Relaxed structures: Li2HfWO6

In Li2HfWO6, one Hf atom in 4 was replaced by Sc, V or Nb. All runs used one cell of 40 atoms, in which the atoms and the lattice relaxed.

Sc substituting for Hf in Li2HfWO6 (R3), 1 in 4, spin-polarized, relaxed in PBE (VASP):
{"group": "R3", "cell": {"a": 10.411, "c": 13.993}, "sites": [["Hf", "9b", 0.0004, 0.5002, 0.0005], ["Li", "3a", 0, 0, 0.2157], ["Li", "3a", 0, 0, 0.715], ["Li", "9b", 0.0049, 0.5019, 0.7151], ["Li", "9b", 0.1668, 0.8322, 0.5576], ["O", "9b", 0.0022, 0.1888, 0.766], ["O", "9b", 0.003, 0.6898, 0.7653], ["O", "9b", 0.0208, 0.1639, 0.4331], ["O", "9b", 0.025, 0.3466, 0.9281], ["O", "9b", 0.0283, 0.8463, 0.9273], ["O", "9b", 0.1525, 0.6785, 0.9275], ["O", "9b", 0.1546, 0.1405, 0.5942], ["O", "9b", 0.1708, 0.0227, 0.1021], ["Sc", "3a", 0, 0, 0.0025], ["W", "3a", 0, 0, 0.503], ["W", "9b", 0.0013, 0.5009, 0.5025]]}

V substituting for Hf in Li2HfWO6 (R3), 1 in 4, spin-polarized, relaxed in PBE (VASP):
40
Lattice="4.642 -3.014 5.1992 -4.626 2.9846 5.1679 -4.6175 -5.973 0.0099" pbc="T T T"
O -0.982 -1.516 0.622
O -3.275 -6.18 1.613
O -3.207 -2.785 1.636
Li -4.013 -4.473 2.507
Li -1.541 -1.482 2.55
W -6.905 -4.493 2.656
O -5.607 -3.123 3.241
O -0.989 -6.11 3.281
O -1.024 0.212 3.492
O -0.988 -3.103 3.655
O 1.413 -1.337 4.193
O -3.28 1.723 4.189
O 1.399 -4.69 4.251
O -3.245 -1.694 4.26
O -3.245 -4.461 4.534
V 4.499 -2.999 5.135
Li -6.307 -2.94 5.144
Li -1.459 -6.066 5.232
Hf -4.574 -6.007 5.199
W -2.261 -2.997 5.178
Li 0.719 -3.008 5.207
W -6.898 -0.002 5.174
Li -4.01 0.085 5.194
O -0.974 -1.626 5.872
O -0.99 -4.293 6.056
O -5.604 -1.235 6.058
O -0.934 -7.732 6.243
O -5.596 -4.643 6.311
O -3.178 -6.219 6.819
O -3.222 -2.832 6.8
O 1.386 -2.995 7.155
O -3.186 0.006 7.165
W -6.926 -4.394 7.715
Hf 0.027 -4.504 7.774
Hf -4.589 -1.504 7.777
Li -1.538 -1.537 7.79
Li -3.894 -4.525 7.853
O -1.007 -3.145 8.84
O -0.909 0.166 8.785
O -3.274 -4.47 9.807

Nb substituting for Hf in Li2HfWO6 (R3), 1 in 4, spin-polarized, relaxed in PBE (VASP):
{"group": "R3", "cell": {"a": 10.408, "c": 13.912}, "sites": [["Hf", "9b", 0.1669, 0.8309, 0.3357], ["Li", "3a", 0, 0, 0.2244], ["Li", "3a", 0, 0, 0.7186], ["Li", "9b", 0.165, 0.3337, 0.5548], ["Li", "9b", 0.1665, 0.3334, 0.0519], ["Nb", "3a", 0, 0, 0.0004], ["O", "9b", 0.0013, 0.6887, 0.7674], ["O", "9b", 0.0026, 0.1913, 0.7655], ["O", "9b", 0.0197, 0.1634, 0.4327], ["O", "9b", 0.0264, 0.8557, 0.9273], ["O", "9b", 0.0271, 0.3507, 0.9256], ["O", "9b", 0.1521, 0.6797, 0.9281], ["O", "9b", 0.154, 0.1424, 0.5943], ["O", "9b", 0.1684, 0.0276, 0.0946], ["W", "3a", 0, 0, 0.5039], ["W", "9b", 0.1674, 0.3356, 0.8377]]}
